Relaxed structures: Si

In pure Si, one Si atom in 64 was replaced by Ga, As or Bi. All runs used one cell of 64 atoms, in which the atoms and the lattice relaxed.

Si (Ia-3), relaxed in vdW-DF3-opt2 (Quantum ESPRESSO):
{"group": "Ia-3", "cell": {"a": 6.652}, "sites": [["Si", "16c", 0.1484, 0.1484, 0.1484]]}

Ga substituting for Si in Si (Ia-3), 1 in 64, spin-polarized, relaxed in r2SCAN (our DFT code):
{"group": "R3", "cell": {"a": 18.828, "c": 11.482}, "sites": [["Ga", "3a", 0, 0, 0.1483], ["Si", "3a", 0, 0, 0.3625], ["Si", "3a", 0, 0, 0.6436], ["Si", "3a", 0, 0, 0.8492], ["Si", "9b", 0.0001, 0.5008, 0.3515], ["Si", "9b", 0.0001, 0.5002, 0.1489], ["Si", "9b", 0.0002, 0.5003, 0.6484], ["Si", "9b", 0.0005, 0.5001, 0.8509], ["Si", "9b", 0.015, 0.3821, 0.8821], ["Si", "9b", 0.016, 0.3837, 0.3821], ["Si", "9b", 0.0162, 0.8832, 0.3833], ["Si", "9b", 0.0168, 0.884, 0.8835], ["Si", "9b", 0.0333, 0.8171, 0.717], ["Si", "9b", 0.0335, 0.8179, 0.2157], ["Si", "9b", 0.0494, 0.2004, 0.4498], ["Si", "9b", 0.0494, 0.201, 0.9505], ["Si", "9b", 0.0496, 0.7004, 0.4502], ["Si", "9b", 0.05, 0.6999, 0.9498], ["Si", "9b", 0.1335, 0.0162, 0.6169], ["Si", "9b", 0.1342, 0.0144, 0.1185], ["Si", "9b", 0.149, 0.4485, 0.9498], ["Si", "9b", 0.1501, 0.4498, 0.45], ["Si", "9b", 0.1826, 0.7166, 0.2166], ["Si", "9b", 0.1847, 0.7174, 0.7168]]}

Ga substituting for Si in Si (Ia-3), 1 in 64, spin-polarized, relaxed in PBEsol (our DFT code):
{"group": "R3", "cell": {"a": 18.719, "c": 11.39}, "sites": [["Ga", "3a", 0, 0, 0.405], ["Si", "3a", 0, 0, 0.0936], ["Si", "3a", 0, 0, 0.628], ["Si", "3a", 0, 0, 0.8821], ["Si", "9b", 0.0002, 0.5002, 0.3977], ["Si", "9b", 0.0005, 0.5009, 0.8967], ["Si", "9b", 0.0006, 0.5002, 0.1023], ["Si", "9b", 0.0131, 0.3811, 0.1306], ["Si", "9b", 0.015, 0.3837, 0.6311], ["Si", "9b", 0.0158, 0.8826, 0.6327], ["Si", "9b", 0.0162, 0.8844, 0.132], ["Si", "9b", 0.0337, 0.8172, 0.967], ["Si", "9b", 0.0343, 0.8201, 0.4632], ["Si", "9b", 0.0488, 0.2011, 0.7002], ["Si", "9b", 0.0489, 0.7014, 0.7005], ["Si", "9b", 0.0492, 0.2013, 0.2017], ["Si", "9b", 0.0501, 0.6994, 0.1988], ["Si", "9b", 0.1327, 0.0118, 0.3715], ["Si", "9b", 0.1337, 0.0156, 0.8676], ["Si", "9b", 0.1484, 0.4476, 0.2003], ["Si", "9b", 0.1505, 0.45, 0.7012], ["Si", "9b", 0.1658, 0.8319, 0.9366], ["Si", "9b", 0.1814, 0.716, 0.4664], ["Si", "9b", 0.1866, 0.7179, 0.9657]]}

Ga substituting for Si in Si (Ia-3), 1 in 64, spin-polarized, relaxed in r2SCAN+rVV10 (our DFT code):
{"group": "R3", "cell": {"a": 18.795, "c": 11.458}, "sites": [["Ga", "3a", 0, 0, 0.3981], ["Si", "3a", 0, 0, 0.0995], ["Si", "3a", 0, 0, 0.6131], ["Si", "3a", 0, 0, 0.8931], ["Si", "9b", 0.0001, 0.5008, 0.6017], ["Si", "9b", 0.0001, 0.5002, 0.3987], ["Si", "9b", 0.0003, 0.5004, 0.8981], ["Si", "9b", 0.0005, 0.5001, 0.1012], ["Si", "9b", 0.0149, 0.382, 0.132], ["Si", "9b", 0.0158, 0.3836, 0.632], ["Si", "9b", 0.016, 0.8831, 0.6332], ["Si", "9b", 0.0167, 0.8839, 0.1334], ["Si", "9b", 0.0334, 0.8172, 0.9669], ["Si", "9b", 0.0336, 0.8181, 0.4655], ["Si", "9b", 0.0494, 0.2011, 0.2006], ["Si", "9b", 0.0494, 0.2004, 0.6999], ["Si", "9b", 0.0495, 0.7005, 0.7003], ["Si", "9b", 0.05, 0.6999, 0.1998], ["Si", "9b", 0.1334, 0.0161, 0.867], ["Si", "9b", 0.134, 0.0142, 0.3687], ["Si", "9b", 0.1492, 0.4485, 0.1999], ["Si", "9b", 0.1502, 0.4499, 0.7001], ["Si", "9b", 0.1825, 0.7166, 0.4665], ["Si", "9b", 0.1848, 0.7174, 0.9667]]}

As substituting for Si in Si (Ia-3), 1 in 64, relaxed in r2SCAN (our DFT code):
{"group": "R3", "cell": {"a": 18.815, "c": 11.515}, "sites": [["As", "3a", 0, 0, 0.1429], ["Si", "3a", 0, 0, 0.3495], ["Si", "3a", 0, 0, 0.6489], ["Si", "3a", 0, 0, 0.8502], ["Si", "9b", 0.0001, 0.4998, 0.8506], ["Si", "9b", 0.0004, 0.5002, 0.352], ["Si", "9b", 0.0154, 0.8823, 0.3827], ["Si", "9b", 0.016, 0.8831, 0.8829], ["Si", "9b", 0.016, 0.383, 0.3836], ["Si", "9b", 0.0165, 0.3832, 0.8837], ["Si", "9b", 0.0333, 0.8172, 0.7165], ["Si", "9b", 0.0343, 0.8184, 0.2154], ["Si", "9b", 0.0496, 0.6993, 0.9494], ["Si", "9b", 0.0499, 0.7004, 0.4499], ["Si", "9b", 0.0505, 0.2002, 0.4513], ["Si", "9b", 0.0506, 0.2016, 0.949], ["Si", "9b", 0.1332, 0.0163, 0.6171], ["Si", "9b", 0.1376, 0.0161, 0.1165], ["Si", "9b", 0.1506, 0.4502, 0.9534], ["Si", "9b", 0.1507, 0.4501, 0.4502], ["Si", "9b", 0.1661, 0.8323, 0.9823], ["Si", "9b", 0.1666, 0.8332, 0.4838], ["Si", "9b", 0.1829, 0.7167, 0.2165], ["Si", "9b", 0.183, 0.7164, 0.716]]}

As substituting for Si in Si (Ia-3), 1 in 64, relaxed in PBEsol (our DFT code):
{"group": "R3", "cell": {"a": 18.676, "c": 11.436}, "sites": [["As", "3a", 0, 0, 0.1375], ["Si", "3a", 0, 0, 0.3488], ["Si", "3a", 0, 0, 0.6466], ["Si", "3a", 0, 0, 0.8508], ["Si", "9b", 0.0001, 0.4999, 0.8517], ["Si", "9b", 0.014, 0.8819, 0.3825], ["Si", "9b", 0.0145, 0.3827, 0.3821], ["Si", "9b", 0.0153, 0.883, 0.8827], ["Si", "9b", 0.0159, 0.3828, 0.8827], ["Si", "9b", 0.0336, 0.8181, 0.7161], ["Si", "9b", 0.0357, 0.822, 0.2135], ["Si", "9b", 0.0491, 0.701, 0.4496], ["Si", "9b", 0.0499, 0.6982, 0.9478], ["Si", "9b", 0.0507, 0.2032, 0.9494], ["Si", "9b", 0.0507, 0.2009, 0.4528], ["Si", "9b", 0.1324, 0.0144, 0.6187], ["Si", "9b", 0.1358, 0.0122, 0.1187], ["Si", "9b", 0.151, 0.4502, 0.4509], ["Si", "9b", 0.1518, 0.4509, 0.9553], ["Si", "9b", 0.1658, 0.8312, 0.9803], ["Si", "9b", 0.1661, 0.8327, 0.6879], ["Si", "9b", 0.1663, 0.8326, 0.4835], ["Si", "9b", 0.1828, 0.7167, 0.2164], ["Si", "9b", 0.1847, 0.717, 0.7162]]}

As substituting for Si in Si (Ia-3), 1 in 64, relaxed in r2SCAN+rVV10 (our DFT code):
{"group": "R3", "cell": {"a": 18.782, "c": 11.495}, "sites": [["As", "3a", 0, 0, 0.3928], ["Si", "3a", 0, 0, 0.1002], ["Si", "3a", 0, 0, 0.5995], ["Si", "3a", 0, 0, 0.8985], ["Si", "9b", 0.0003, 0.4998, 0.1009], ["Si", "9b", 0.0005, 0.5001, 0.6023], ["Si", "9b", 0.0152, 0.8822, 0.6328], ["Si", "9b", 0.0158, 0.3828, 0.6336], ["Si", "9b", 0.0158, 0.883, 0.1327], ["Si", "9b", 0.0165, 0.3831, 0.1336], ["Si", "9b", 0.0333, 0.8173, 0.9665], ["Si", "9b", 0.0343, 0.8186, 0.4652], ["Si", "9b", 0.0497, 0.6994, 0.1993], ["Si", "9b", 0.0498, 0.7006, 0.6998], ["Si", "9b", 0.0505, 0.2002, 0.7015], ["Si", "9b", 0.0505, 0.2016, 0.199], ["Si", "9b", 0.133, 0.0161, 0.8672], ["Si", "9b", 0.1375, 0.0159, 0.3667], ["Si", "9b", 0.1508, 0.4503, 0.2036], ["Si", "9b", 0.1509, 0.4502, 0.7002], ["Si", "9b", 0.1662, 0.8324, 0.2321], ["Si", "9b", 0.1667, 0.8333, 0.7335], ["Si", "9b", 0.1828, 0.7168, 0.4666], ["Si", "9b", 0.1828, 0.7165, 0.9658]]}

Bi substituting for Si in Si (Ia-3), 1 in 64, relaxed in r2SCAN (our DFT code):
{"group": "R3", "cell": {"a": 18.892, "c": 11.534}, "sites": [["Bi", "3a", 0, 0, 0.3997], ["Si", "3a", 0, 0, 0.0949], ["Si", "3a", 0, 0, 0.6346], ["Si", "3a", 0, 0, 0.8881], ["Si", "9b", 0.0015, 0.5001, 0.1018], ["Si", "9b", 0.0017, 0.5022, 0.5997], ["Si", "9b", 0.0149, 0.8813, 0.6354], ["Si", "9b", 0.0152, 0.3814, 0.1323], ["Si", "9b", 0.0158, 0.3843, 0.6318], ["Si", "9b", 0.0164, 0.8841, 0.1329], ["Si", "9b", 0.0323, 0.817, 0.9665], ["Si", "9b", 0.033, 0.8176, 0.4664], ["Si", "9b", 0.0495, 0.6992, 0.2001], ["Si", "9b", 0.0502, 0.7002, 0.7004], ["Si", "9b", 0.051, 0.2006, 0.7004], ["Si", "9b", 0.0516, 0.203, 0.1959], ["Si", "9b", 0.1336, 0.0156, 0.8667], ["Si", "9b", 0.1476, 0.447, 0.2043], ["Si", "9b", 0.1484, 0.0195, 0.363], ["Si", "9b", 0.1495, 0.4495, 0.6987], ["Si", "9b", 0.1656, 0.8321, 0.2337], ["Si", "9b", 0.1666, 0.8331, 0.7318], ["Si", "9b", 0.181, 0.7164, 0.9644], ["Si", "9b", 0.183, 0.7182, 0.468]]}

Bi substituting for Si in Si (Ia-3), 1 in 64, relaxed in PBEsol (our DFT code):
{"group": "R3", "cell": {"a": 18.745, "c": 11.454}, "sites": [["Bi", "3a", 0, 0, 0.4023], ["Si", "3a", 0, 0, 0.0962], ["Si", "3a", 0, 0, 0.6486], ["Si", "3a", 0, 0, 0.8835], ["Si", "9b", 0.0006, 0.5002, 0.3946], ["Si", "9b", 0.0013, 0.5027, 0.599], ["Si", "9b", 0.0023, 0.4998, 0.1059], ["Si", "9b", 0.0093, 0.8785, 0.6328], ["Si", "9b", 0.012, 0.3829, 0.6304], ["Si", "9b", 0.0162, 0.3813, 0.1333], ["Si", "9b", 0.0167, 0.8847, 0.1324], ["Si", "9b", 0.0329, 0.8182, 0.9661], ["Si", "9b", 0.0332, 0.8188, 0.4651], ["Si", "9b", 0.0489, 0.6996, 0.2005], ["Si", "9b", 0.0496, 0.7008, 0.7008], ["Si", "9b", 0.0506, 0.2045, 0.1957], ["Si", "9b", 0.0518, 0.1986, 0.6998], ["Si", "9b", 0.1331, 0.0144, 0.8678], ["Si", "9b", 0.1482, 0.019, 0.3627], ["Si", "9b", 0.1482, 0.4484, 0.6974], ["Si", "9b", 0.1511, 0.4491, 0.2067], ["Si", "9b", 0.1655, 0.8319, 0.2346], ["Si", "9b", 0.1795, 0.7151, 0.9625], ["Si", "9b", 0.1815, 0.7181, 0.4681]]}

Bi substituting for Si in Si (Ia-3), 1 in 64, relaxed in vdW-DF3-opt2 (Quantum ESPRESSO):
{"group": "R3", "cell": {"a": 18.904, "c": 11.53}, "sites": [["Bi", "3a", 0, 0, 0.1521], ["Si", "3a", 0, 0, 0.397], ["Si", "3a", 0, 0, 0.634], ["Si", "3a", 0, 0, 0.8466], ["Si", "9b", 0.0018, 0.5026, 0.3501], ["Si", "9b", 0.0018, 0.4999, 0.8535], ["Si", "9b", 0.0129, 0.8805, 0.3838], ["Si", "9b", 0.0149, 0.3841, 0.3813], ["Si", "9b", 0.0152, 0.3811, 0.8823], ["Si", "9b", 0.016, 0.8842, 0.8824], ["Si", "9b", 0.0326, 0.818, 0.7155], ["Si", "9b", 0.0332, 0.8183, 0.2152], ["Si", "9b", 0.0492, 0.6991, 0.9504], ["Si", "9b", 0.0502, 0.7002, 0.4505], ["Si", "9b", 0.0514, 0.2002, 0.4504], ["Si", "9b", 0.0516, 0.2036, 0.946], ["Si", "9b", 0.1332, 0.0147, 0.6177], ["Si", "9b", 0.1483, 0.0194, 0.1129], ["Si", "9b", 0.1486, 0.4476, 0.9553], ["Si", "9b", 0.1497, 0.4494, 0.449], ["Si", "9b", 0.1655, 0.8319, 0.9832], ["Si", "9b", 0.1665, 0.8332, 0.48], ["Si", "9b", 0.1802, 0.7161, 0.7132], ["Si", "9b", 0.1828, 0.7185, 0.2174]]}

Bi substituting for Si in Si (Ia-3), 1 in 64, relaxed in r2SCAN+rVV10 (our DFT code):
{"group": "R3", "cell": {"a": 18.854, "c": 11.509}, "sites": [["Bi", "3a", 0, 0, 0.1499], ["Si", "3a", 0, 0, 0.3864], ["Si", "3a", 0, 0, 0.6372], ["Si", "3a", 0, 0, 0.8451], ["Si", "9b", 0.0016, 0.5, 0.8522], ["Si", "9b", 0.0017, 0.5023, 0.3499], ["Si", "9b", 0.0145, 0.8811, 0.385], ["Si", "9b", 0.0152, 0.3813, 0.8823], ["Si", "9b", 0.0157, 0.3842, 0.3817], ["Si", "9b", 0.0162, 0.884, 0.8828], ["Si", "9b", 0.0324, 0.8172, 0.7163], ["Si", "9b", 0.0331, 0.8179, 0.2161], ["Si", "9b", 0.0494, 0.6992, 0.9502], ["Si", "9b", 0.0501, 0.7003, 0.4505], ["Si", "9b", 0.051, 0.2006, 0.4504], ["Si", "9b", 0.0516, 0.2031, 0.946], ["Si", "9b", 0.1335, 0.0154, 0.6169], ["Si", "9b", 0.1479, 0.4472, 0.9545], ["Si", "9b", 0.1482, 0.0194, 0.1131], ["Si", "9b", 0.1496, 0.4495, 0.4488], ["Si", "9b", 0.1656, 0.8321, 0.9835], ["Si", "9b", 0.1666, 0.8331, 0.4815], ["Si", "9b", 0.1808, 0.7164, 0.7142], ["Si", "9b", 0.1829, 0.7182, 0.2179]]}
